Relaxed structures: ZrPdAg

In ZrPdAg, every Pd atom was replaced by Li, Cu or Zn. Each began in the structure of ZrPdAg, and the atoms and the lattice relaxed within its symmetry.

ZrPdAg (P4/nmm), relaxed in LDA (VASP):
{"group": "P4/nmm", "origin": 2, "cell": {"a": 3.35, "c": 9.173}, "sites": [["Ag", "2c", 0.25, 0.25, 0.5746], ["Pd", "2c", 0.25, 0.25, 0.2552], ["Zr", "2c", 0.25, 0.25, 0.8932]]}

ZrPdAg (P4/nmm), relaxed in TM (VASP):
{"group": "P4/nmm", "origin": 2, "cell": {"a": 3.379, "c": 9.396}, "sites": [["Ag", "2c", 0.25, 0.25, 0.5754], ["Pd", "2c", 0.25, 0.25, 0.2567], ["Zr", "2c", 0.25, 0.25, 0.8935]]}

ZrPdAg (P4/nmm), relaxed in SCAN+rVV10 (VASP):
{"group": "P4/nmm", "origin": 2, "cell": {"a": 3.4, "c": 9.31}, "sites": [["Ag", "2c", 0.25, 0.25, 0.5744], ["Pd", "2c", 0.25, 0.25, 0.2529], ["Zr", "2c", 0.25, 0.25, 0.8927]]}

ZrLiAg (P4/nmm), relaxed in PBEsol (our DFT code):
{"group": "P4/nmm", "origin": 2, "cell": {"a": 3.189, "c": 10.69}, "sites": [["Ag", "2c", 0.25, 0.25, 0.5801], ["Li", "2c", 0.25, 0.25, 0.3001], ["Zr", "2c", 0.25, 0.25, 0.9051]]}

ZrLiAg (P4/nmm), relaxed in LDA (VASP):
{"group": "P4/nmm", "origin": 2, "cell": {"a": 3.16, "c": 10.467}, "sites": [["Ag", "2c", 0.25, 0.25, 0.5802], ["Li", "2c", 0.25, 0.25, 0.3023], ["Zr", "2c", 0.25, 0.25, 0.9036]]}

ZrLiAg (P4/nmm), relaxed in r2SCAN+SOC (our DFT code):
{"group": "P4/nmm", "origin": 2, "cell": {"a": 3.22, "c": 10.916}, "sites": [["Ag", "2c", 0.25, 0.25, 0.5798], ["Li", "2c", 0.25, 0.25, 0.3012], ["Zr", "2c", 0.25, 0.25, 0.906]]}

ZrLiAg (P4/nmm), relaxed in HSE06 (our DFT code):
{"group": "P4/nmm", "origin": 2, "cell": {"a": 3.243, "c": 10.886}, "sites": [["Ag", "2c", 0.25, 0.25, 0.5809], ["Li", "2c", 0.25, 0.25, 0.3011], ["Zr", "2c", 0.25, 0.25, 0.9073]]}

ZrCuAg (P4/nmm), relaxed in PBEsol (our DFT code):
{"group": "P4/nmm", "origin": 2, "cell": {"a": 3.287, "c": 9.338}, "sites": [["Ag", "2c", 0.25, 0.25, 0.5823], ["Cu", "2c", 0.25, 0.25, 0.2712], ["Zr", "2c", 0.25, 0.25, 0.8933]]}

ZrCuAg (P4/nmm), relaxed in LDA (VASP):
{"group": "P4/nmm", "origin": 2, "cell": {"a": 3.257, "c": 9.237}, "sites": [["Ag", "2c", 0.25, 0.25, 0.5818], ["Cu", "2c", 0.25, 0.25, 0.2729], ["Zr", "2c", 0.25, 0.25, 0.8928]]}

ZrCuAg (P4/nmm), relaxed in r2SCAN+SOC (our DFT code):
{"group": "P4/nmm", "origin": 2, "cell": {"a": 3.316, "c": 9.456}, "sites": [["Ag", "2c", 0.25, 0.25, 0.5824], ["Cu", "2c", 0.25, 0.25, 0.2717], ["Zr", "2c", 0.25, 0.25, 0.8931]]}

ZrCuAg (P4/nmm), relaxed in HSE06 (our DFT code):
{"group": "P4/nmm", "origin": 2, "cell": {"a": 3.33, "c": 9.547}, "sites": [["Ag", "2c", 0.25, 0.25, 0.5826], ["Cu", "2c", 0.25, 0.25, 0.2721], ["Zr", "2c", 0.25, 0.25, 0.8952]]}

ZrZnAg (P4/nmm), relaxed in PBEsol (our DFT code):
{"group": "P4/nmm", "origin": 2, "cell": {"a": 3.081, "c": 11.107}, "sites": [["Ag", "2c", 0.25, 0.25, 0.5833], ["Zn", "2c", 0.25, 0.25, 0.2786], ["Zr", "2c", 0.25, 0.25, 0.8957]]}

ZrZnAg (P4/nmm), relaxed in LDA (VASP):
{"group": "P4/nmm", "origin": 2, "cell": {"a": 3.043, "c": 11.031}, "sites": [["Ag", "2c", 0.25, 0.25, 0.5829], ["Zn", "2c", 0.25, 0.25, 0.2795], ["Zr", "2c", 0.25, 0.25, 0.895]]}

ZrZnAg (P4/nmm), relaxed in r2SCAN+SOC (our DFT code):
{"group": "P4/nmm", "origin": 2, "cell": {"a": 3.135, "c": 11.069}, "sites": [["Ag", "2c", 0.25, 0.25, 0.5833], ["Zn", "2c", 0.25, 0.25, 0.2798], ["Zr", "2c", 0.25, 0.25, 0.8956]]}

ZrZnAg (P4/nmm), relaxed in SCAN+rVV10 (VASP):
{"group": "P4/nmm", "origin": 2, "cell": {"a": 3.127, "c": 10.901}, "sites": [["Ag", "2c", 0.25, 0.25, 0.5829], ["Zn", "2c", 0.25, 0.25, 0.2812], ["Zr", "2c", 0.25, 0.25, 0.8942]]}

ZrZnAg (P4/nmm), relaxed in HSE06 (our DFT code):
{"group": "P4/nmm", "origin": 2, "cell": {"a": 3.166, "c": 11.076}, "sites": [["Ag", "2c", 0.25, 0.25, 0.5839], ["Zn", "2c", 0.25, 0.25, 0.2778], ["Zr", "2c", 0.25, 0.25, 0.8999]]}

ZrCuAg (P4/nmm), held on the lattice of ZrPdAg, relaxed in r2SCAN (our DFT code):
{"group": "P4/nmm", "origin": 2, "cell": {"a": 3.403, "c": 9.451}, "sites": [["Ag", "2c", 0.25, 0.25, 0.5817], ["Cu", "2c", 0.25, 0.25, 0.2701], ["Zr", "2c", 0.25, 0.25, 0.8935]]}

ZrCuAg (P4/nmm), held on the lattice of ZrPdAg, relaxed in PBEsol (our DFT code):
{"group": "P4/nmm", "origin": 2, "cell": {"a": 3.378, "c": 9.284}, "sites": [["Ag", "2c", 0.25, 0.25, 0.5811], ["Cu", "2c", 0.25, 0.25, 0.2701], ["Zr", "2c", 0.25, 0.25, 0.8938]]}

ZrCuAg (P4/nmm), held on the lattice of ZrPdAg, relaxed in LDA (VASP):
{"group": "P4/nmm", "origin": 2, "cell": {"a": 3.35, "c": 9.174}, "sites": [["Ag", "2c", 0.25, 0.25, 0.5802], ["Cu", "2c", 0.25, 0.25, 0.2721], ["Zr", "2c", 0.25, 0.25, 0.8931]]}

ZrCuAg (P4/nmm), held on the lattice of ZrPdAg, relaxed in r2SCAN+SOC (our DFT code):
{"group": "P4/nmm", "origin": 2, "cell": {"a": 3.403, "c": 9.448}, "sites": [["Ag", "2c", 0.25, 0.25, 0.5816], ["Cu", "2c", 0.25, 0.25, 0.2702], ["Zr", "2c", 0.25, 0.25, 0.8936]]}

ZrCuAg (P4/nmm), held on the lattice of ZrPdAg, relaxed in HSE06 (our DFT code):
{"group": "P4/nmm", "origin": 2, "cell": {"a": 3.396, "c": 9.547}, "sites": [["Ag", "2c", 0.25, 0.25, 0.5824], ["Cu", "2c", 0.25, 0.25, 0.2711], ["Zr", "2c", 0.25, 0.25, 0.8958]]}
